Relaxed structures: SiO2

One point defect at a time was put into SiO2: O vacancy; Si vacancy. The perfect cell has 24 atoms. Its lattice was held, and the atoms relaxed.

A neutral O vacancy in SiO2 (Pbcn), 24-atom cell, relaxed in PBE (VASP):
23
Lattice="-4.1143 0 -4.5277 4.1143 0 -4.5277 4.1143 -5.082 0" pbc="T T T"
Si 2.05 -3.294 -7.909
Si -0.04 -0.829 -7.947
O 5.056 -4.495 -7.162
O 1.125 -1.95 -7.131
O 3.031 -3.135 -6.416
O -0.957 -0.602 -6.424
Si 4.123 -4.308 -5.672
Si 2.102 -1.774 -5.59
O 1.094 -3.15 -4.884
O 5.201 -3.114 -4.888
O -3.169 -0.607 -4.899
O 0.952 -0.589 -4.88
O 3.166 -4.456 -4.172
O 7.259 -4.479 -4.171
O -1.104 -1.934 -4.166
Si 2.027 -3.337 -3.401
Si 0.008 -0.763 -3.401
O 1.146 -1.93 -2.666
O 5.067 -4.478 -2.624
O 2.999 -3.136 -1.916
O -0.937 -0.593 -1.909
Si 4.103 -4.318 -1.136
Si 2.064 -1.768 -1.136

A neutral Si vacancy in SiO2 (Pbcn), 24-atom cell, spin-polarized, relaxed in PBE (VASP):
23
Lattice="-4.1143 0 -4.5277 4.1143 0 -4.5277 4.1143 -5.082 0" pbc="T T T"
Si 2.026 -3.257 -8.027
Si 0 -0.728 -7.924
O 5.109 -4.441 -7.161
O 1.115 -1.924 -7.185
O -0.898 -0.531 -6.469
O 2.976 -3.146 -6.412
Si 4.108 -4.305 -5.677
Si 2.057 -1.793 -5.66
O 5.135 -3.212 -4.877
O 1.138 -3.146 -4.907
O 0.917 -0.633 -4.95
O -3.216 -0.531 -4.85
O 3.129 -4.525 -4.153
O 7.234 -4.441 -4.158
O 2.999 -1.924 -4.134
O -1.017 -1.985 -4.039
Si 0 -0.777 -3.396
Si 2.088 -3.257 -3.292
O 1.017 -1.985 -2.753
O 5.1 -4.525 -2.639
O 3.094 -3.212 -1.915
O -0.917 -0.633 -1.842
Si 4.121 -4.305 -1.115
